Crystal record: CoCrO3 (R-3)

CoCrO3 was modelled from CoVO3 (P-1) by replacing V by Nb, then replacing Nb by Cr.

PBEsol: plane-wave DFT (our DFT code), gave the structure
HSE06: hybrid DFT (our DFT code), relaxed for itself
rVV10+U: plane-wave DFT (VASP; U = 3 eV on Cr d, U = 3.9 eV on Mn d, U = 4 eV on Co d), at the PBEsol geometry

Computing times, on virtual CPUs of a shared AMD EPYC server
Method | k-points | One run
PBEsol (our DFT code) | 6×6×6 | 75 s on 1 CPU
rVV10+U (VASP) | 6×6×6 | not given
r2SCAN (our DFT code) | 6×6×6 | 67 s on 1 CPU
revPBE0 (our DFT code) | 3×3×3 | 1.8 min on 1 CPU
HSE06 (our DFT code) | 3×3×3 | 83 s on 1 CPU
HSE06 (VASP) | 4×4×4 | not given
One run is the wall time to compute the 10-atom cell from scratch, at fixed geometry with those k-points, plus any analysis of its bands, orbitals and charges, which differs between methods. Semilocal runs correct the energies, forces and stresses of revPBE0 (our DFT code) and HSE06 (our DFT code) for a coarse k-mesh, and a single run's time leaves them out.

The HSE06 k-mesh is coarse, which can put its gap about 0.1 eV off. Bulk CoCrO3 was computed with one antiparallel order, which can lower its symmetry. At its relaxed geometry under PBEsol, the parallel order ends within 15 meV per magnetic atom, so the true order is left open. A review of the runs doubts the band gap from r2SCAN (our DFT code), as the run may have ended in a false, metastable or unconverged electronic or spin state.

data_CoCrO3
_symmetry_space_group_name_H-M 'R-3'
_symmetry_Int_Tables_number 148
_cell_length_a 4.861
_cell_length_b 4.861
_cell_length_c 13.018
_cell_angle_alpha 90
_cell_angle_beta 90
_cell_angle_gamma 120
loop_
_atom_site_label
_atom_site_fract_x
_atom_site_fract_y
_atom_site_fract_z
O1 0.0037 0.306 0.2516
Cr1 0 0 0.1478
Co1 0 0 0.3452

Property | PBEsol | HSE06 | rVV10+U
Band gap (eV) | 0.21 | 3.60 | 0.00
Formation energy (eV/atom) | −1.528 | −1.819 | n/a
Spin moment per atom (μB) | 0.60 | 0.60 | 0.80
Volume per atom (Å³) | 8.88 | 9.01 | n/a

The PBEsol gap is so narrow that the bands may be crossed or inverted. r2SCAN in our DFT code disagrees on the spin moment per atom, giving 0.20 μB. The machine-learned potential MACE-MPA-0 disagrees on the volume per atom, giving 9.78 Å³. Local-orbital PBEsol in the program CP2K has no result, as it didn't converge within the allowed steps. G0W0@r2SCAN in the program VASP has no result, as it needs a gap in the underlying bands, and they have none.

At 0 K, PBEsol finds no imaginary vibration at the zone centre, though r2SCAN in our DFT code finds it unstable, with imaginary vibration at the zone centre (down to 867i cm⁻¹).